In5Sb4As (Imm2)

This crystal was built from Al5P4As (Imm2; itself made from AlP by substitution) by replacing Al by In, then replacing P by Sb.

Method
The geometry is from PBE (our DFT code, 420 eV cutoff) under symmetry constraints. Values from the machine-learned potential PET-MAD-S 1.6 follow a separate relaxation.

Computing times, on virtual CPUs of a shared Intel Xeon (Granite Rapids) server
Method | k-points | One run
PBE (our DFT code) | 5×5×5 | 4.7 min on 1 CPU
LAK (VASP) | 5×5×5 | not given
PET-MAD-S 1.6 | n/a | under 1 s on 1 CPU
One run is the wall time to compute the 10-atom cell from scratch, at fixed geometry with those k-points, plus any analysis of its bands, orbitals and charges, which differs between methods.

Structure
Orthorhombic, Imm2 (No. 44), with a = 4.644 Å, b = 23.153 Å, c = 6.522 Å
In 4d (0, 0.4064, 0.006), 2a (0, 0, 0.976), 4d (0, 0.2006, 0.006)
Sb 4d (0, 0.0974, 0.249), 4d (0, 0.3030, 0.251)
As 2b (0, 1/2, 0.251)

Properties
Property | Method and value
Formation energy (eV/atom) | PBE gives −0.135, PET-MAD-S 1.6 gives −0.256
Volume per atom (Å³) | PBE gives 35.06, PET-MAD-S 1.6 gives 33.55
Bulk modulus (GPa) | PBE gives 39, PET-MAD-S 1.6 gives 45
Shear modulus (GPa) | PBE gives 20, PET-MAD-S 1.6 gives 21
Highest TO phonon at Γ (cm⁻¹) | PBE gives 194, PET-MAD-S 1.6 gives 206

It has no band gap in PBE. The hybrid PBE0 in our DFT code has no result, as its electronic state failed the program's own checks.

Stability
At 0 K, PBE finds no imaginary vibration at the zone centre.